Crystal record: SnMoS2Te2 (P-6m2)

SnMoS2Te2 was built from WMoS2Te2 (P-6m2; itself made from MoTe2 by substitution) by replacing W by Sn.

We optimised the atoms and lattice with plane-wave rev-vdW-DF2 in VASP, keeping the symmetry.

Computing times, on virtual CPUs of a shared server
Method | k-points | One run
rev-vdW-DF2 (VASP) | 13×13×3 | 1.9 min on 2 CPUs
One run is the wall time to compute the 6-atom cell from scratch, at fixed geometry with those k-points, plus any analysis of its bands, orbitals and charges, which differs between methods.

A machine-learned potential finds that this structure, once disturbed, distorts and gains at least 136 meV per atom. The formation energy's elemental references include the S8 molecule.

The crystal is hexagonal, P-6m2 (No. 187), with a = 3.581 Å, c = 12.771 Å. Its sites are S 2i (2/3, 1/3, 0.3722); Mo 1e (2/3, 1/3, 0); Te 2g (0, 0, 0.1407); Sn 1b (0, 0, 1/2). Sn has 6 S at 2.63 Å.

Property | rev-vdW-DF2
Formation energy (eV/atom) | −0.259
Volume per atom (Å³) | 23.64

It has no band gap in rev-vdW-DF2.